Trigonal Rb2LiV3F12 from first principles

The starting structure is that of Cs2LiCr3F12 (R-3m), with Cr replaced by V, and Cs replaced by Rb.

Method
VASP relaxed the atoms and the lattice in PBE+U, with PBE PAW potentials (Li_sv, F, V_pv, Rb_sv), a 520 eV cutoff, Gaussian smearing of 0.05 eV, U = 3.25 eV on V d and 4×4×4 k-points along the computed cell's own vectors. r2SCAN was run once at that geometry, with no U, from the same starting spins. The spins are collinear and spin–orbit coupling is left out, so no moment has an orbital part. An atom's moment is the part within a sphere round it, so the atoms' moments needn't add up to the cell's. In a test, such moments on V to Ni lay typically 0.2 to 0.4 μB from measured ordered moments. In a test, a search of spin orders like the one below ended with antiparallel spins for three in four known antiferromagnets, and with parallel ones for seven in eight ferromagnets.

Computing times, on virtual CPUs of a shared Intel Xeon server
Method | k-points | Work | Runs | Total CPU time
PBE+U (VASP) | 4×4×4 | 1 cell of 18 atoms, relaxed | 3 | 86 min
r2SCAN (VASP) | 4×4×4 | 1 cell of 18 atoms, fixed geometry | 1 | 64 min
A total includes any relaxation, mostly from another method's geometry, and further runs for band edges, spin states, other properties or references, whose cells and meshes can differ.

The PBE+U formation energy is against the pure elements, each relaxed by the same method but with no U on V. It includes the fitted corrections of Wang et al. (2021) that the Materials Project uses: −0.462 eV for each F and −1.700 eV for each V. In a test on known compounds, such values lay typically 0.05 eV per atom from measured enthalpies, and over 0.18 in one case of ten. It doesn't show whether the crystal is stable against other compounds.

Structure
The crystal is trigonal, R-3m (No. 166, hexagonal axes), with a = 7.503 Å, c = 17.836 Å. These and the sites are of the conventional cell, and the computed one has 18 atoms.

Element | Site | Position | Spin moment in PBE+U (μB) | Spin moment in r2SCAN (μB)
Li | 3a | 0, 0, 0 | 0.00 | 0.00
F | 18h | 0.1298, 0.2597, 0.1876 | 0.00 | 0.01
F | 18h | 0.2712, 0.1356, 0.0618 | 0.00 | 0.00
V | 9d | 0, 1/2, 1/2 | 1.90 | 1.87
Rb | 6c | 0, 0, 0.3627 | 0.00 | 0.00

Results
Net spin moment of the 18-atom cell: PBE+U gives 6.00 μB, r2SCAN gives 6.00 μB
Formation energy: PBE+U gives −3.228 eV/atom
Volume: PBE+U gives 16.10 Å³ per atom

In PBE+U the state given has parallel spins, and a gap at the computed k-points. Its spins started with sizes of 3 μB on V. The crystal was first relaxed from a start with parallel spins, and one other pattern of signs was then tried at that geometry. The first state is the one given. The other had antiparallel spins that don't cancel, with a net moment of 2.00 μB for this cell, and lay 3 meV per atom of V above it. So small a difference leaves the true order open. The relaxation kept the symmetry of the atoms and their starting spins. Any distortions of under 0.02 Å were then averaged out.